Relaxed structures: Ni3Fe

In Ni3Fe, every Fe atom was replaced by Cr, Cu or Ta. Each began in the structure of Ni3Fe, and the atoms and the lattice relaxed within its symmetry.

Ni3Cu (I4/mmm), spin-polarized, relaxed in PBEsol (VASP):
{"group": "I4/mmm", "cell": {"a": 3.489, "c": 6.957}, "sites": [["Cu", "2a", 0, 0, 0], ["Ni", "2b", 0, 0, 0.5], ["Ni", "4d", 0, 0.5, 0.25]]}

Ni3Ta (I4/mmm), held on the lattice of Ni3Fe, spin-polarized, relaxed in PBEsol (VASP):
{"group": "I4/mmm", "cell": {"a": 3.485, "c": 6.976}, "sites": [["Ni", "2b", 0, 0, 0.5], ["Ni", "4d", 0, 0.5, 0.25], ["Ta", "2a", 0, 0, 0]]}
